Relaxed structures: TaNb2W3

The Ta and Nb atoms of TaNb2W3 were arranged in different patterns on the sites that they share. All patterns used one cell of 12 atoms with 6 of these sites, and the atoms and the lattice relaxed.

TaNb2W3 (Pm), relaxed in r2SCAN (VASP):
{"group": "Pm", "cell": {"a": 3.223, "b": 4.571, "c": 7.045, "beta": 103.19}, "sites": [["Nb", "1a", 0.6671, 0, 0.3343], ["Nb", "1b", 0.5031, 0.5, 0.0061], ["Ta", "1b", 0.8306, 0.5, 0.6612], ["W", "1a", 0.3366, 0, 0.6733], ["W", "1a", 0.9963, 0, 0.9924], ["W", "1b", 0.1663, 0.5, 0.3327]]}

TaNb2W3 (Pm), relaxed in PBEsol (VASP):
{"group": "Pm", "cell": {"a": 3.2, "b": 4.54, "c": 6.996, "beta": 103.2}, "sites": [["Nb", "1a", 0.6672, 0, 0.3341], ["Nb", "1b", 0.5026, 0.5, 0.0054], ["Ta", "1b", 0.831, 0.5, 0.662], ["W", "1a", 0.3362, 0, 0.6723], ["W", "1a", 0.9967, 0, 0.9936], ["W", "1b", 0.1663, 0.5, 0.3326]]}

TaNb2W3 (C2/m), relaxed in PBEsol (VASP):
{"group": "C2/m", "cell": {"a": 6.401, "b": 9.078, "c": 6.997, "beta": 103.2}, "sites": [["Nb", "4h", 0, 0.2491, 0.5], ["Nb", "4i", 0.0817, 0.5, 0.8285], ["Ta", "4i", 0.0825, 0, 0.8283], ["W", "4i", 0.2492, 0.5, 0.5001], ["W", "8j", 0.1651, 0.2496, 0.1607]]}

TaNb2W3 (P1), relaxed in PBEsol (VASP):
12
Lattice="4.5421 3.1997 0.001 -4.5421 3.1997 0.0012 -0.0001 -1.5976 6.8081" pbc="T T T"
W 0.004 -0.002 0.04
W -0.004 3.202 0.04
W 0 1.602 2.228
W 0 4.798 2.23
Ta -2.275 3.2 2.302
Nb 2.275 3.201 2.3
Ta 0.004 0.001 4.534
W -2.271 1.598 4.54
W 2.271 1.604 4.539
Nb -0.004 3.201 4.535
Nb -2.275 3.205 6.772
Nb 2.274 3.199 6.772

TaNb2W3 (P2/m), relaxed in r2SCAN (VASP):
{"group": "P2/m", "cell": {"a": 3.222, "b": 4.58, "c": 7.036, "beta": 103.22}, "sites": [["Nb", "2n", 0.3364, 0.5, 0.6727], ["Ta", "1d", 0.5, 0, 0], ["W", "1b", 0, 0.5, 0], ["W", "2m", 0.1701, 0, 0.3402]]}

TaNb2W3 (P2/m), relaxed in PBEsol (VASP):
{"group": "P2/m", "cell": {"a": 3.199, "b": 4.546, "c": 6.989, "beta": 103.19}, "sites": [["Nb", "2n", 0.3359, 0.5, 0.6717], ["Ta", "1d", 0.5, 0, 0], ["W", "1b", 0, 0.5, 0], ["W", "2m", 0.1697, 0, 0.3393]]}
